Monoclinic Hg3BiSbS2Cl8 from first principles

This crystal was derived from Hg3Bi2S2Cl8 (C2/m) by replacing 50% of the Bi by Sb in an ordered pattern.

How was it computed?
r2SCAN+D3(BJ): meta-GGA DFT (our DFT code), gave the structure
r2SCAN0+D4: hybrid DFT (our DFT code), at the r2SCAN+D3(BJ) geometry
rVV10: plane-wave DFT (our DFT code), relaxed for itself

Computing times, on virtual CPUs of a shared Intel Xeon (Granite Rapids) server
Method | k-points | One run
r2SCAN+D3(BJ) (our DFT code) | 4×4×3 | 2.9 min on 2 CPUs
rVV10 (our DFT code) | 4×4×3 | 4.3 min on 1 CPU
SCAN (VASP) | 4×4×3 | not given
r2SCAN0+D4 (our DFT code) | 2×2×2 | 91 s on 8 CPUs
One run is the wall time to compute the 15-atom cell from scratch, at fixed geometry with those k-points, plus any analysis of its bands, orbitals and charges, which differs between methods.

Spin-orbit coupling is left out of the properties listed below, though the crystal holds Bi and Hg. The formation energy's elemental references include the S8 molecule.

Where are the atoms?
The crystal is monoclinic (Cm). Its primitive cell in extended XYZ format, in Å:
15
Lattice="6.4896 -3.7217 0.0213 6.4896 3.7217 0.0213 -4.1219 0 8.2502" pbc="T T T"
S 4.496 0 7.244
S 4.324 0 1.102
Cl 4.472 -1.942 4.047
Cl 4.472 1.942 4.047
Cl 7.773 1.723 2.441
Cl 7.773 -1.723 2.441
Cl 1.07 -1.781 5.969
Cl 1.07 1.781 5.969
Cl 11.841 0 1.248
Cl -2.764 0 6.966
Hg 9.704 1.87 0.053
Hg 9.704 -1.87 0.053
Hg 6.47 0 0.046
Sb -0.196 0 3.463
Bi 8.894 0 4.757

What does the calculation predict?
Property | r2SCAN+D3(BJ) | r2SCAN0+D4 | rVV10
Band gap (eV) | 3.13 | 4.68 | 2.66
Formation energy (eV/atom) | −0.897 | n/a | −0.850
Volume per atom (Å³) | 26.61 | n/a | 27.23
Bulk modulus (GPa) | 29 | n/a | 30
Harmonic-mean electron mass (m_e) | n/a | n/a | 1.529
Harmonic-mean hole mass (m_e) | 2.98 | n/a | 2.27

In r2SCAN+D3(BJ) the gap is indirect; the valence edge is mainly Cl p.

What is known of its stability?
At 0 K, rVV10 finds no imaginary vibration at the zone centre.